Relaxed structures: BPO4

One point defect at a time was put into BPO4: B vacancy; O vacancy; Li interstitial. The perfect cell has 30 atoms. Its lattice was held, and the atoms relaxed.

A neutral B vacancy in BPO4 (I-4), 30-atom cell, spin-polarized, relaxed in r2SCAN (VASP):
{"group": "I-4", "cell": {"a": 9.737, "c": 6.662}, "sites": [["B", "8g", 0.1015, 0.301, 0.9985], ["O", "8g", 0.0018, 0.6303, 0.1225], ["O", "8g", 0.0323, 0.1974, 0.8754], ["O", "8g", 0.0603, 0.1169, 0.3604], ["O", "8g", 0.0951, 0.6723, 0.6211], ["O", "8g", 0.2046, 0.2308, 0.123], ["P", "2c", 0, 0.5, 0.25], ["P", "8g", 0.0986, 0.8023, 0.7502]]}

A neutral Li interstitial in BPO4 (I-4), 30-atom cell, relaxed in r2SCAN (VASP):
{"group": "I-4", "cell": {"a": 9.737, "c": 6.662}, "sites": [["B", "2d", 0, 0.5, 0.75], ["B", "8g", 0.0989, 0.7974, 0.251], ["Li", "2a", 0, 0, 0], ["O", "8g", 0.0058, 0.1304, 0.3695], ["O", "8g", 0.0303, 0.6931, 0.1296], ["O", "8g", 0.0693, 0.605, 0.6285], ["O", "8g", 0.0966, 0.1636, 0.8826], ["O", "8g", 0.2038, 0.734, 0.3733], ["P", "2b", 0, 0, 0.5], ["P", "8g", 0.101, 0.3018, 0.0022]]}

A neutral Li interstitial in BPO4 (I-4), 30-atom cell, relaxed in PBEsol (VASP):
{"group": "I-4", "cell": {"a": 9.805, "c": 6.674}, "sites": [["B", "2a", 0, 0, 0], ["B", "8g", 0.0988, 0.2976, 0.5008], ["Li", "2c", 0, 0.5, 0.25], ["O", "8g", 0.0058, 0.6309, 0.6193], ["O", "8g", 0.0309, 0.1933, 0.3798], ["O", "8g", 0.0687, 0.1047, 0.8786], ["O", "8g", 0.0967, 0.663, 0.1322], ["O", "8g", 0.2036, 0.2347, 0.6232], ["P", "2d", 0, 0.5, 0.75], ["P", "8g", 0.101, 0.8017, 0.2524]]}
